Relaxed structures: In3AlAsSb3

One point defect at a time was put into In3AlAsSb3: As-on-Al antisite; As-on-In antisite (site 1 of 3). The perfect cell has 32 atoms. Its lattice was held, and the atoms relaxed.

A neutral As-on-Al antisite in In3AlAsSb3 (R3m), 32-atom cell, relaxed in PBEsol (VASP):
{"group": "R3m", "cell": {"a": 8.069, "c": 42.746}, "sites": [["Al", "9b", 0.1739, 0.3479, 0.3247], ["As", "3a", 0, 0, 0.0029], ["As", "3a", 0, 0, 0.6259], ["As", "9b", 0.0101, 0.505, 0.6323], ["In", "3a", 0, 0, 0.2634], ["In", "3a", 0, 0, 0.5104], ["In", "3a", 0, 0, 0.7544], ["In", "9b", 0.1727, 0.3455, 0.0764], ["In", "9b", 0.1735, 0.3469, 0.8319], ["In", "9b", 0.1761, 0.3522, 0.589], ["Sb", "3a", 0, 0, 0.1181], ["Sb", "3a", 0, 0, 0.3631], ["Sb", "3a", 0, 0, 0.872], ["Sb", "9b", 0.0247, 0.5124, 0.8805], ["Sb", "9b", 0.0269, 0.5135, 0.3692], ["Sb", "9b", 0.0287, 0.5144, 0.1261]]}

A neutral As-on-In antisite (site 1 of 3) in In3AlAsSb3 (R3m), 32-atom cell, relaxed in PBEsol (VASP):
{"group": "R3m", "cell": {"a": 8.069, "c": 42.746}, "sites": [["Al", "3a", 0, 0, 0.4978], ["Al", "9b", 0.1715, 0.3431, 0.8258], ["As", "3a", 0, 0, 0.0098], ["As", "3a", 0, 0, 0.1281], ["As", "9b", 0.0075, 0.5038, 0.1324], ["In", "3a", 0, 0, 0.2523], ["In", "3a", 0, 0, 0.7606], ["In", "9b", 0.1711, 0.3422, 0.577], ["In", "9b", 0.1717, 0.3434, 0.3327], ["In", "9b", 0.1722, 0.3444, 0.09], ["Sb", "3a", 0, 0, 0.3743], ["Sb", "3a", 0, 0, 0.6186], ["Sb", "3a", 0, 0, 0.8653], ["Sb", "9b", 0.0039, 0.5019, 0.3778], ["Sb", "9b", 0.0178, 0.5089, 0.869], ["Sb", "9b", 0.0263, 0.5132, 0.6262]]}
